Relaxed structures: PtCuPS2

In PtCuPS2, every P atom was replaced by As or Sb. Each began in the structure of PtCuPS2, and the atoms and the lattice relaxed within its symmetry.

PtCuAsS2 (Cmc21), relaxed in PBEsol (VASP):
{"group": "Cmc2_1", "cell": {"a": 3.76, "b": 15.649, "c": 5.833}, "sites": [["As", "4a", 0, 0.2669, 0.5946], ["Cu", "4a", 0, 0.0524, 0.9951], ["Pt", "4a", 0, 0.3246, 0.9847], ["S", "4a", 0, 0.0825, 0.3713], ["S", "4a", 0, 0.3845, 0.3615]]}

PtCuAsS2 (Cmc21), held on the lattice of PtCuPS2, relaxed in PBEsol (VASP):
{"group": "Cmc2_1", "cell": {"a": 3.68, "b": 15.514, "c": 5.691}, "sites": [["As", "4a", 0, 0.2678, 0.9074], ["Cu", "4a", 0, 0.0515, 0.5047], ["Pt", "4a", 0, 0.3249, 0.5154], ["S", "4a", 0, 0.0821, 0.127], ["S", "4a", 0, 0.3861, 0.1383]]}
